Relaxed structures: NiGe

Films of NiGe with (001) faces were cut to different thicknesses. Each has the bulk's composition, and bare surfaces. The in-plane lattice was held at the bulk's, and all atoms relaxed.

The (001) surface of NiGe (Pnma), 5.7 Å film, relaxed in PBEsol (Quantum ESPRESSO):
8
Lattice="5.3157 0 0 0 3.4379 0 0 0 17.7219" pbc="T T F"
Ge 3.601 0.859 6.636
Ni 5.092 2.578 7.31
Ni 2.621 2.578 7.871
Ge 1.054 0.859 8.151
Ge 4.261 2.578 9.571
Ni 2.695 0.859 9.851
Ni 0.224 0.859 10.412
Ge 1.715 2.578 11.086

The (001) surface of NiGe (Pnma), 8.6 Å film, relaxed in PBEsol (Quantum ESPRESSO):
12
Lattice="5.3157 0 0 0 3.4379 0 0 0 20.59" pbc="T T F"
Ge 3.688 0.859 6.566
Ni 5.195 2.578 7.223
Ni 2.646 2.578 7.772
Ge 1.054 0.859 8.263
Ge 4.293 2.578 9.41
Ni 2.695 0.859 9.948
Ni 0.037 0.859 10.642
Ge 1.635 2.578 11.18
Ge 3.712 0.859 12.327
Ni 5.304 2.578 12.818
Ni 2.537 2.578 13.367
Ge 1.03 0.859 14.024

The (001) surface of NiGe (Pnma), 11.5 Å film, relaxed in PBEsol (Quantum ESPRESSO):
16
Lattice="5.3157 0 0 0 3.4379 0 0 0 23.4581" pbc="T T F"
Ge 3.661 0.859 6.603
Ni 5.178 2.578 7.21
Ni 2.62 2.578 7.801
Ge 1.024 0.859 8.268
Ge 4.283 2.578 9.414
Ni 2.675 0.859 9.952
Ni 0.04 0.859 10.636
Ge 1.648 2.578 11.221
Ge 3.667 0.859 12.237
Ni 5.276 2.578 12.822
Ni 2.641 2.578 13.506
Ge 1.033 0.859 14.045
Ge 4.292 2.578 15.19
Ni 2.696 0.859 15.657
Ni 0.138 0.859 16.248
Ge 1.655 2.578 16.855
